Relaxed structures: Sc4BBr3Cl2

Films of Sc4BBr3Cl2 with (010) faces were cut to different thicknesses. Each has the bulk's composition, and bare surfaces. Indices refer to the conventional cell of the ordered crystal (C2/m). The in-plane lattice was held at the bulk's, and all atoms relaxed.

Sc4BBr3Cl2 (C2/m), relaxed in PBEsol:
{"group": "C2/m", "cell": {"a": 16.444, "b": 3.593, "c": 7.532, "beta": 102.13}, "sites": [["B", "2a", 0, 0, 0], ["Br", "2c", 0, 0, 0.5], ["Br", "4i", 0.1725, 0.5, 0.8246], ["Cl", "4i", 0.1601, 0.5, 0.317], ["Sc", "4i", 0.0004, 0.5, 0.2062], ["Sc", "4i", 0.1418, 0, 0.0734]]}

The (010) surface of Sc4BBr3Cl2 (C2/m), 3.6 Å film, relaxed in r2SCAN:
20
Lattice="7.6126 -0.0204 0 -3.5391 16.368 0 0 0 14.7967" pbc="T T F"
Br 2.037 8.174 5.536
Cl 2.726 1.614 6.143
Br 5.922 3.102 6.149
Br -1.848 13.245 6.149
Cl 1.348 14.734 6.143
Sc 5.468 0.577 7.217
B -1.77 8.184 7.227
Sc -1.394 15.77 7.217
Sc 0.549 2.133 7.313
Sc 3.525 14.214 7.313
Sc 5.294 6.03 7.483
Sc -1.221 10.317 7.483
B 0 0 7.57
Sc 0.375 7.586 7.579
Sc 3.698 8.761 7.579
Br -0.079 5.061 8.648
Br 4.152 11.286 8.648
Cl 3.117 6.55 8.654
Cl 0.956 9.798 8.654
Br 3.806 -0.01 9.261

The (010) surface of Sc4BBr3Cl2 (C2/m), 3.6 Å film, relaxed in PBEsol:
20
Lattice="7.5325 0.0006 0 -3.4576 16.0775 0 0 0 14.7967" pbc="T T F"
Br 2.037 8.039 5.527
Cl 2.742 1.606 6.201
Br 5.856 3.102 6.16
Br -1.781 12.976 6.16
Cl 1.333 14.472 6.201
Sc 5.369 0.606 7.216
Sc -1.294 15.472 7.216
Sc 0.552 2.128 7.286
B -1.729 8.039 7.284
Sc 3.523 13.95 7.286
B 0 0 7.513
Sc 5.252 5.911 7.51
Sc -1.177 10.167 7.51
Sc 0.434 7.433 7.581
Sc 3.64 8.645 7.581
Br -0.052 4.937 8.637
Cl 3.062 6.434 8.596
Cl 1.013 9.644 8.596
Br 4.127 11.141 8.637
Br 3.766 0 9.269

The (010) surface of Sc4BBr3Cl2 (C2/m), 5.4 Å film, relaxed in r2SCAN:
30
Lattice="7.6126 -0.0204 0 -3.5391 16.368 0 0 0 16.5934" pbc="T T F"
Br 5.9 2.825 6.2
Br -1.827 13.523 6.2
Cl 1.877 2.264 6.293
Cl 2.197 14.083 6.293
Sc 5.857 5.997 6.515
Br 2.037 8.174 6.476
Sc -1.783 10.35 6.515
Sc 5.981 0.142 6.746
B -1.77 8.184 6.677
Sc -1.908 16.206 6.746
B 0 0 8.297
Br 3.806 -0.01 8.297
Sc 0.219 2.297 8.297
Br 0.212 5.335 8.297
Cl 4.124 5.468 8.297
Sc 4.157 8.122 8.297
Sc -0.084 8.226 8.297
Cl -0.051 10.879 8.297
Br 3.861 11.012 8.297
Sc 3.855 14.051 8.297
Sc 5.981 0.142 9.847
Sc -1.908 16.206 9.847
B -1.77 8.184 9.917
Sc 5.857 5.997 10.078
Br 2.037 8.174 10.117
Sc -1.783 10.35 10.078
Cl 1.877 2.264 10.301
Cl 2.197 14.083 10.301
Br 5.9 2.825 10.393
Br -1.827 13.523 10.393

The (010) surface of Sc4BBr3Cl2 (C2/m), 5.4 Å film, relaxed in PBEsol:
30
Lattice="7.5325 0.0006 0 -3.4576 16.0775 0 0 0 16.5934" pbc="T T F"
Br 5.846 2.824 6.23
Br -1.771 13.254 6.23
Cl 1.854 2.241 6.319
Cl 2.22 13.837 6.319
Sc 5.839 5.872 6.536
Br 2.037 8.039 6.495
Sc -1.764 10.206 6.536
Sc 5.915 0.163 6.748
B -1.729 8.039 6.689
Sc -1.84 15.915 6.748
B 0 0 8.297
Br 3.766 0 8.297
Sc 0.216 2.287 8.297
Br 0.265 5.243 8.297
Cl 4.119 5.37 8.297
Sc 4.135 7.986 8.297
Sc -0.06 8.092 8.297
Cl -0.044 10.708 8.297
Br 3.81 10.835 8.297
Sc 3.859 13.791 8.297
Sc 5.915 0.163 9.845
Sc -1.84 15.915 9.845
B -1.729 8.039 9.904
Sc 5.839 5.872 10.057
Br 2.037 8.039 10.098
Sc -1.764 10.206 10.057
Cl 1.854 2.241 10.274
Cl 2.22 13.837 10.274
Br 5.846 2.824 10.364
Br -1.771 13.254 10.364

The (010) surface of Sc4BBr3Cl2 (C2/m), 7.2 Å film, relaxed in r2SCAN:
40
Lattice="7.6126 -0.0204 0 -3.5391 16.368 0 0 0 18.3901" pbc="T T F"
Cl 1.804 2.292 6.233
Br 5.802 2.737 6.175
Br -1.728 13.611 6.175
Cl 2.27 14.055 6.233
Sc 5.764 5.972 6.643
Br 2.037 8.174 6.578
Sc -1.691 10.376 6.643
B -1.77 8.184 6.67
Sc 5.961 0.083 6.785
Sc -1.888 16.264 6.785
Sc 0.113 2.323 8.181
Sc 3.961 14.025 8.181
B 0 0 8.255
Br 3.806 -0.01 8.282
Br 0.158 5.303 8.252
Cl 3.978 5.502 8.315
Sc -0.16 8.177 8.26
Sc 4.234 8.171 8.26
Cl 0.095 10.845 8.315
Br 3.915 11.044 8.252
Sc 6.003 -0.013 10.13
Cl 1.865 2.661 10.075
Br 5.685 2.86 10.138
B -1.77 8.184 10.135
Br 2.037 8.174 10.108
Br -1.611 13.487 10.138
Cl 2.209 13.686 10.075
Sc -1.93 16.361 10.13
Sc 5.731 5.841 10.209
Sc -1.657 10.507 10.209
Sc -0.118 8.08 11.605
Sc 4.192 8.267 11.605
B 0 0 11.72
Sc 0.079 2.192 11.747
Sc 3.995 14.156 11.747
Br 3.806 -0.01 11.812
Br 0.041 5.427 12.215
Cl 4.039 5.871 12.157
Cl 0.034 10.476 12.157
Br 4.032 10.921 12.215

The (010) surface of Sc4BBr3Cl2 (C2/m), 7.2 Å film, relaxed in PBEsol:
40
Lattice="7.5325 0.0006 0 -3.4576 16.0775 0 0 0 18.3901" pbc="T T F"
Br 5.733 2.752 6.217
Br -1.658 13.326 6.217
Cl 1.77 2.283 6.258
Cl 2.305 13.795 6.258
Br 2.037 8.039 6.618
Sc 5.731 5.848 6.687
B -1.729 8.039 6.73
Sc -1.656 10.23 6.687
Sc 5.904 0.099 6.771
Sc -1.829 15.979 6.771
Sc 0.102 2.313 8.189
Sc 3.973 13.765 8.189
B 0 0 8.257
Br 3.766 0 8.258
Br 0.198 5.223 8.288
Cl 3.954 5.424 8.342
Sc -0.12 8.034 8.302
Sc 4.195 8.044 8.302
Cl 0.121 10.654 8.342
Br 3.877 10.855 8.288
Cl 1.85 2.615 10.048
Cl 2.225 13.463 10.048
Sc 5.924 0.005 10.088
Br 5.606 2.816 10.102
B -1.729 8.039 10.133
Br 2.037 8.039 10.132
Br -1.531 13.262 10.102
Sc -1.849 16.073 10.088
Sc 5.702 5.726 10.202
Sc -1.627 10.352 10.202
Sc -0.1 7.941 11.619
Sc 4.175 8.137 11.619
B 0 0 11.66
Sc 0.073 2.191 11.703
Sc 4.002 13.887 11.703
Br 3.766 0 11.772
Cl 4.034 5.757 12.132
Cl 0.041 10.321 12.132
Br 0.071 5.288 12.173
Br 4.004 10.79 12.173
